Relaxed structures: GaAl4P4As

One point defect at a time was put into GaAl4P4As: Al vacancy (site 1 of 4); Al vacancy (site 4 of 4). The perfect cell has 30 atoms. Its lattice was held, and the atoms relaxed.

A neutral Al vacancy (site 1 of 4) in GaAl4P4As (Cm), 30-atom cell, spin-polarized, relaxed in PBE (VASP):
29
Lattice="6.5082 -5.8919 -0.0032 6.5082 5.8919 -0.0032 -4.7374 0 8.3641" pbc="T T T"
P 2.357 -0.005 0.444
P 8.865 1.968 0.441
P 8.901 -1.964 0.46
Al 2.96 -1.964 1.677
Al 9.456 0.01 1.666
Al 2.948 1.954 1.669
P 11.831 -0.009 2.037
P 5.323 1.973 2.04
P 5.301 -1.964 2.08
Al 5.951 -3.929 3.234
Al 5.951 0.001 3.234
Al 5.926 3.928 3.269
P 8.272 0.011 3.744
P 1.764 1.953 3.747
P 1.751 -1.964 3.756
Al 2.261 -3.921 5.05
Al 2.261 -0.007 5.05
Al 2.275 3.928 4.992
As 4.721 -3.919 5.401
As 4.721 -0.009 5.401
As 4.711 3.928 5.425
Ga 5.341 -1.964 6.771
Ga -1.098 -0.012 6.785
Ga 5.41 1.976 6.781
P 1.198 3.928 7.116
P 1.216 -3.877 7.175
P 1.216 -0.051 7.175
Al 1.779 -5.86 8.332
Al 1.779 1.932 8.332

A neutral Al vacancy (site 4 of 4) in GaAl4P4As (Cm), 30-atom cell, spin-polarized, relaxed in PBE (VASP):
29
Lattice="6.5082 -5.8919 -0.0032 6.5082 5.8919 -0.0032 -4.7374 0 8.3641" pbc="T T T"
Al 6.505 -1.943 0.048
Al 6.505 1.943 0.048
P 8.871 -1.953 0.44
P 8.871 1.953 0.44
P 2.366 0 0.467
Al 3.003 -1.965 1.689
Al 9.445 0 1.694
Al 3.003 1.965 1.689
P 5.331 -1.926 2.113
P 11.822 0 2.052
P 5.331 1.926 2.113
Al 5.923 -3.905 3.258
Al 5.923 3.905 3.258
P 1.752 -1.964 3.738
P 1.752 1.964 3.738
P 8.273 0 3.782
Al 2.257 -3.919 5.012
Al 2.332 0 4.97
Al 2.257 3.919 5.012
As 4.814 0 5.252
As 4.713 -3.936 5.417
As 4.713 3.936 5.417
Ga 5.342 -1.931 6.726
Ga 5.342 1.931 6.726
Ga -1.151 0 6.776
P 1.186 -3.913 7.145
P 1.229 0 7.114
P 1.186 3.913 7.145
Al -4.725 0 8.358
